Mg3Sn2SiN6 (P31m)

Mg3Sn2SiN6 was built from MgGeN2 (P3m1; itself made from AlN by substitution) by replacing Ge by Sn, then replacing 33.3% of the Sn by Si in an ordered pattern.

VASP relaxed the cell in PBE, with PBE PAW potentials (N, Mg, Si, Sn_d), a 520 eV cutoff, Gaussian smearing of 0.02 eV. That geometry also served for the hybrid HSE06 (VASP). A copy was also relaxed with the machine-learned potential PET-OMat-S+D3(BJ).

Computing times, on virtual CPUs of a shared server
Method | k-points | One run
PBE (VASP) | 5×5×5 | 1.9 min on 1 CPU
SCAN (VASP) | 5×5×5 | 3.7 min on 1 CPU
HSE06 (VASP) | 3×3×3 | 8.3 min on 2 CPUs
PET-OMat-S+D3(BJ) | n/a | under 1 s on 1 CPU
One run is the wall time to compute the 12-atom cell from scratch, at fixed geometry with those k-points, plus any analysis of its bands, orbitals and charges, which differs between methods.

Method | Band gap (eV) | Formation energy (eV/atom) | Volume per atom (Å³) | Bulk modulus (GPa)
PBE | 0.00 | −0.473 | 13.15 | 126
HSE06 | 0.97 | n/a | n/a | n/a
PET-OMat-S+D3(BJ) | n/a | −0.643 | 12.81 | 131

It has no band gap in PBE. Local-orbital PBE in the program CP2K has no result, as it failed a test of convergence.

At 0 K, PBE finds no imaginary vibration at the zone centre. Its PBE energy of mixing from MgSnN2 and MgSiN2 in the P3m1 structure is −33 meV/atom.

The crystal is trigonal (P31m). Its primitive cell in extended XYZ format, in Å:
12
Lattice="0 0 5.457 0 5.7773 0 -5.0033 -2.8887 0" pbc="T T T"
N -4.798 -2.77 4.817
N -3.336 -0.237 4.817
N -1.873 3.007 4.817
N -3.336 -1.926 1.774
N -1.668 0.963 2.131
N 0 3.852 2.131
Mg -4.93 -2.846 2.657
Mg -3.336 -0.084 2.657
Mg -1.741 2.931 2.657
Si -3.336 -1.926 0.101
Sn -1.668 0.963 0.126
Sn 0 3.852 0.126

Mg has 4 N at 2.04 to 2.17 Å; Si has 4 N at 1.67 to 1.84 Å; Sn has 4 N at 2.01 to 2.19 Å.